LuFeCrO4 (R3m)

The starting structure is that of LuFe2O4 (R-3m), with 1/2 of the Fe replaced by Cr in one ordered arrangement.

The geometry is from PBE (VASP, 520 eV cutoff) under symmetry constraints. Values from the machine-learned potential CHGNet 0.3.0 follow a separate relaxation.

Computing times, on virtual CPUs of a shared server
Method | k-points | One run
PBE (VASP) | 12×12×12 | 4.8 min on 8 CPUs
CHGNet 0.3.0 | n/a | under 1 s on 1 CPU
One run is the wall time to compute the 7-atom cell from scratch, at fixed geometry with those k-points, plus any analysis of its bands, orbitals and charges, which differs between methods.

A machine-learned potential finds that this structure, once disturbed, distorts and gains at least 8 meV per atom. PBE often misses the gap of magnetic compounds like this one. PBE (VASP): With the Lu_3 pseudopotential, Lu's bonds to O and F come out up to about 1% shorter than in all-electron runs with the same functional, and volumes up to 4% smaller. The density of states is a broadened average over interpolated bands, and can be 20% or more from the value at the Fermi level itself. The spins were started parallel, and another order may lie lower.

{"space_group": "R3m (No. 160, hexagonal axes)", "abc_angstrom": [3.439, 3.439, 25.178], "angles": [90, 90, 120], "sites": [["O", "3a", 0, 0, 0.7059], ["O", "3a", 0, 0, 0.2912], ["O", "3a", 0, 0, 0.876], ["O", "3a", 0, 0, 0.1317], ["Cr", "3a", 0, 0, 0.2131], ["Fe", "3a", 0, 0, 0.7844], ["Lu", "3a", 0, 0, 0.9977]]}

Property | PBE | CHGNet 0.3.0
Formation energy (eV/atom) | −2.199 | n/a
Spin moment per atom (μB) | 1.07 | n/a
Volume per atom (Å³) | 12.28 | 12.68
Bulk modulus (GPa) | n/a | 126
Density of states at E_F (states/eV per atom) | 0.60 | n/a

It has no band gap in PBE, and the states at the Fermi level are mainly Fe d and Cr d.

At 0 K, CHGNet 0.3.0 finds a vibration that is very soft or unstable.